Relaxed structures: CaPb4Te5

In CaPb4Te5, a fraction x of the Te atoms was replaced by Se. Every composition used one cell of 10 atoms with 5 of these sites, and the atoms and the lattice relaxed.

CaPb4Te4Se (I4/m), relaxed in PBEsol (VASP):
{"group": "I4/m", "cell": {"a": 10.038, "c": 6.375}, "sites": [["Ca", "2a", 0, 0, 0], ["Pb", "8h", 0.097, 0.7114, 0.5], ["Se", "2b", 0, 0, 0.5], ["Te", "8h", 0.0936, 0.7025, 0]]}

CaPb4Te4Se (I4/m), relaxed in r2SCAN (VASP):
{"group": "I4/m", "cell": {"a": 10.177, "c": 6.461}, "sites": [["Ca", "2a", 0, 0, 0], ["Pb", "8h", 0.0964, 0.7111, 0.5], ["Se", "2b", 0, 0, 0.5], ["Te", "8h", 0.0943, 0.7035, 0]]}

CaPb4Te2Se3 (Cm), relaxed in PBEsol (VASP):
{"group": "Cm", "cell": {"a": 13.891, "b": 6.218, "c": 9.819, "beta": 134.94}, "sites": [["Ca", "2a", 0.4954, 0.5, 0.008], ["Pb", "2a", 0.1053, 0.5, 0.7952], ["Pb", "2a", 0.1943, 0, 0.5813], ["Pb", "2a", 0.3, 0.5, 0.4006], ["Pb", "2a", 0.407, 0, 0.2194], ["Se", "2a", 0.2108, 0.5, 0.6089], ["Se", "2a", 0.2923, 0, 0.3901], ["Se", "2a", 0.3964, 0.5, 0.1931], ["Te", "2a", 0.103, 0, 0.8096], ["Te", "2a", 0.4956, 0, 0.9938]]}

CaPb4Te2Se3 (Cm), relaxed in r2SCAN (VASP):
{"group": "Cm", "cell": {"a": 14.076, "b": 6.302, "c": 9.941, "beta": 134.93}, "sites": [["Ca", "2a", 0.495, 0.5, 0.9836], ["Pb", "2a", 0.1093, 0.5, 0.4173], ["Pb", "2a", 0.1961, 0, 0.8102], ["Pb", "2a", 0.2993, 0.5, 0.197], ["Pb", "2a", 0.4054, 0, 0.5916], ["Se", "2a", 0.2104, 0.5, 0.8128], ["Se", "2a", 0.29, 0, 0.1925], ["Se", "2a", 0.3965, 0.5, 0.6014], ["Te", "2a", 0.1025, 0, 0.397], ["Te", "2a", 0.4954, 0, 0.9966]]}

CaPb4TeSe4 (I4/m), relaxed in PBEsol (VASP):
{"group": "I4/m", "cell": {"a": 9.718, "c": 6.135}, "sites": [["Ca", "2a", 0, 0, 0], ["Pb", "8h", 0.1051, 0.6911, 0.5], ["Se", "8h", 0.1025, 0.708, 0], ["Te", "2b", 0, 0, 0.5]]}

CaPb4TeSe4 (I4/m), relaxed in r2SCAN (VASP):
{"group": "I4/m", "cell": {"a": 9.838, "c": 6.215}, "sites": [["Ca", "2a", 0, 0, 0], ["Pb", "8h", 0.107, 0.6917, 0.5], ["Se", "8h", 0.1025, 0.7089, 0], ["Te", "2b", 0, 0, 0.5]]}
